Relaxed structures: NiAu2Sb6

Films of NiAu2Sb6 with (11-20) faces were cut to different thicknesses. Each has the bulk's composition, and bare surfaces. Indices refer to the conventional cell of the ordered crystal (P-31m). The in-plane lattice was held at the bulk's, and all atoms relaxed.

NiAu2Sb6 (P-31m), relaxed in PBEsol:
{"group": "P-31m", "cell": {"a": 6.793, "c": 5.445}, "sites": [["Au", "2d", "1/3", "2/3", 0.5], ["Ni", "1a", 0, 0, 0], ["Sb", "6k", 0, 0.3464, 0.1994]]}

The (11-20) surface of NiAu2Sb6 (P-31m), 6.8 Å film, relaxed in r2SCAN:
18
Lattice="5.4644 0 0 0 11.8863 0 0 0 18.7494" pbc="T T F"
Sb 1.406 0 6.43
Sb 1.349 4.205 6.499
Sb 1.349 7.681 6.499
Au 2.856 2.08 7.448
Au 2.856 9.807 7.448
Ni 0.55 5.943 8.138
Sb 4.49 0 8.182
Sb 4.741 3.783 8.4
Sb 4.741 8.103 8.4
Sb 0.723 2.16 10.35
Sb 0.723 9.727 10.35
Ni 4.915 0 10.612
Sb 0.974 5.943 10.567
Au 2.608 3.864 11.301
Au 2.608 8.023 11.301
Sb 4.116 1.738 12.25
Sb 4.058 5.943 12.32
Sb 4.116 10.148 12.25

The (11-20) surface of NiAu2Sb6 (P-31m), 6.8 Å film, relaxed in PBEsol:
18
Lattice="5.445 0 0 0 11.7649 0 0 0 18.7494" pbc="T T F"
Sb 1.533 0 6.405
Sb 1.484 4.421 6.756
Sb 1.484 7.344 6.756
Au 2.74 2.121 7.587
Au 2.74 9.644 7.587
Sb 4.438 0 8.007
Ni 0.292 5.882 8.354
Sb 4.456 3.84 8.814
Sb 4.456 7.925 8.814
Sb 0.989 2.042 9.935
Sb 0.989 9.723 9.935
Ni 5.153 0 10.395
Sb 1.007 5.882 10.742
Au 2.705 3.761 11.163
Au 2.705 8.004 11.163
Sb 3.961 1.462 11.993
Sb 3.961 10.303 11.993
Sb 3.912 5.882 12.344

The (11-20) surface of NiAu2Sb6 (P-31m), 10.2 Å film, relaxed in r2SCAN:
27
Lattice="5.4644 0 0 0 11.8863 0 0 0 22.1457" pbc="T T F"
Sb 1.618 4.526 6.516
Sb 1.618 7.361 6.516
Sb 1.254 0 6.662
Au 2.701 2.129 7.579
Au 2.701 9.758 7.579
Ni 0.144 5.943 7.978
Sb 4.364 0 8.422
Sb 4.448 3.839 8.795
Sb 4.448 8.047 8.795
Sb 1.058 2.013 9.884
Sb 1.058 9.873 9.884
Sb 1.173 5.943 10.183
Ni 0 0 11.073
Au 2.732 3.874 11.073
Au 2.732 8.012 11.073
Sb 4.291 5.943 11.963
Sb 4.406 2.013 12.261
Sb 4.406 9.873 12.261
Sb 1.017 3.839 13.351
Sb 1.017 8.047 13.351
Sb 1.1 0 13.724
Ni 5.32 5.943 14.168
Au 2.764 2.129 14.566
Au 2.764 9.758 14.566
Sb 4.21 0 15.484
Sb 3.846 4.526 15.63
Sb 3.846 7.361 15.63

The (11-20) surface of NiAu2Sb6 (P-31m), 10.2 Å film, relaxed in PBEsol:
27
Lattice="5.445 0 0 0 11.7649 0 0 0 22.1457" pbc="T T F"
Sb 1.663 4.462 6.602
Sb 1.663 7.303 6.602
Sb 1.219 0 6.741
Au 2.687 2.098 7.624
Au 2.687 9.667 7.624
Ni 0.135 5.882 7.986
Sb 4.312 0 8.513
Sb 4.435 3.802 8.815
Sb 4.435 7.963 8.815
Sb 1.079 1.972 9.895
Sb 1.079 9.793 9.895
Sb 1.184 5.882 10.182
Ni 0 0 11.073
Au 2.722 3.823 11.073
Au 2.722 7.942 11.073
Sb 4.261 5.882 11.964
Sb 4.366 1.972 12.251
Sb 4.366 9.793 12.251
Sb 1.01 3.802 13.33
Sb 1.01 7.963 13.33
Sb 1.133 0 13.633
Ni 5.31 5.882 14.159
Au 2.758 2.098 14.522
Au 2.758 9.667 14.522
Sb 4.226 0 15.405
Sb 3.782 4.462 15.544
Sb 3.782 7.303 15.544

The (11-20) surface of NiAu2Sb6 (P-31m), 13.6 Å film, relaxed in r2SCAN:
36
Lattice="5.4644 0 0 0 11.8863 0 0 0 25.542" pbc="T T F"
Sb 1.614 4.528 6.517
Sb 1.614 7.358 6.517
Sb 1.251 0 6.663
Au 2.714 2.129 7.581
Au 2.714 9.758 7.581
Ni 0.16 5.943 8.006
Sb 4.366 0 8.424
Sb 4.448 3.86 8.755
Sb 4.448 8.027 8.755
Sb 1.049 2.057 9.848
Sb 1.049 9.83 9.848
Sb 1.115 5.943 10.257
Ni 5.418 0 10.964
Au 2.773 3.929 11.027
Au 2.773 7.958 11.027
Sb 4.395 2.055 12.229
Sb 4.346 5.943 12.222
Sb 4.395 9.831 12.229
Sb 1.118 0 13.32
Sb 1.069 3.888 13.313
Sb 1.069 7.998 13.313
Au 2.692 2.014 14.515
Au 2.692 9.872 14.515
Ni 0.046 5.943 14.578
Sb 4.35 0 15.285
Sb 4.416 3.887 15.694
Sb 4.416 8 15.694
Sb 1.016 2.083 16.787
Sb 1.016 9.803 16.787
Sb 1.099 5.943 17.118
Ni 5.305 0 17.536
Au 2.751 3.815 17.961
Au 2.751 8.072 17.961
Sb 4.214 5.943 18.879
Sb 3.851 1.415 19.025
Sb 3.851 10.472 19.025

The (11-20) surface of NiAu2Sb6 (P-31m), 13.6 Å film, relaxed in PBEsol:
36
Lattice="5.445 0 0 0 11.7649 0 0 0 25.542" pbc="T T F"
Sb 1.659 4.466 6.599
Sb 1.659 7.299 6.599
Sb 1.203 0 6.764
Au 2.687 2.101 7.639
Au 2.687 9.664 7.639
Ni 0.154 5.882 8.017
Sb 4.302 0 8.534
Sb 4.434 3.821 8.782
Sb 4.434 7.944 8.782
Sb 1.06 2.013 9.885
Sb 1.06 9.752 9.885
Sb 1.11 5.882 10.265
Ni 5.385 0 11.002
Au 2.77 3.881 11.029
Au 2.77 7.884 11.029
Sb 4.305 5.882 12.226
Sb 4.359 2.025 12.254
Sb 4.359 9.74 12.254
Sb 1.14 0 13.316
Sb 1.086 3.857 13.288
Sb 1.086 7.908 13.288
Au 2.674 2.002 14.513
Ni 0.06 5.882 14.54
Au 2.674 9.763 14.513
Sb 4.335 0 15.277
Sb 4.385 3.869 15.657
Sb 4.385 7.896 15.657
Sb 1.011 2.062 16.76
Sb 1.011 9.703 16.76
Sb 1.143 5.882 17.008
Ni 5.291 0 17.525
Au 2.758 3.782 17.903
Au 2.758 7.983 17.903
Sb 4.242 5.882 18.778
Sb 3.786 1.416 18.943
Sb 3.786 10.349 18.943
